Relaxed structures: NaGdO2

One point defect at a time was put into NaGdO2: O vacancy; Gd vacancy. The perfect cell has 32 atoms. Its lattice was held, and the atoms relaxed.

A neutral O vacancy in NaGdO2 (I41/amd), 32-atom cell, spin-polarized, relaxed in PBE (VASP):
31
Lattice="-4.6797 4.6797 0 -4.6797 -4.6797 0 0 4.6797 10.6233" pbc="T T T"
Gd -2.34 2.34 0.035
Gd -7.02 2.34 0.08
O -7.02 -0.001 0.345
O -2.34 0.001 0.345
O -7.02 2.34 2.371
O -2.34 2.34 2.359
Na -4.68 -2.34 2.68
Gd -7.02 -0.016 2.672
Gd -2.34 0.016 2.672
Na -4.68 2.34 2.68
O -4.68 0 2.992
O -4.68 4.68 2.992
O -7.02 0.001 4.987
O -2.34 -0.001 4.987
Na -7.02 2.34 5.177
Gd -4.68 0 5.319
Na -2.34 2.34 5.317
Gd -4.68 4.68 5.319
O -4.71 2.34 5.629
O -4.65 7.02 5.629
O -4.68 0 7.657
O -4.68 4.68 7.657
Gd -4.778 2.34 7.942
Gd -4.582 7.02 7.942
Na -2.34 4.624 7.957
Na -7.02 4.736 7.957
O -7.02 2.34 8.325
O -4.666 2.34 10.291
O -4.694 7.02 10.291
Na -4.68 0 10.541
Na -4.68 4.68 10.541

A neutral Gd vacancy in NaGdO2 (I41/amd), 32-atom cell, spin-polarized, relaxed in PBE (VASP):
{"group": "I-42m", "cell": {"a": 6.618, "c": 21.247}, "sites": [["Gd", "2b", 0, 0, 0.5], ["Gd", "4d", 0, 0.5, 0.25], ["Gd", "8i", 0.2427, 0.2427, 0.1236], ["Na", "4c", 0, 0.5, 0], ["Na", "4e", 0, 0, 0.2448], ["Na", "8i", 0.2459, 0.2459, 0.8897], ["O", "4e", 0, 0, 0.127], ["O", "4e", 0, 0, 0.3904], ["O", "8h", 0, 0.5, 0.1386], ["O", "8i", 0.2303, 0.2303, 0.5153], ["O", "8i", 0.2458, 0.2458, 0.7324]]}
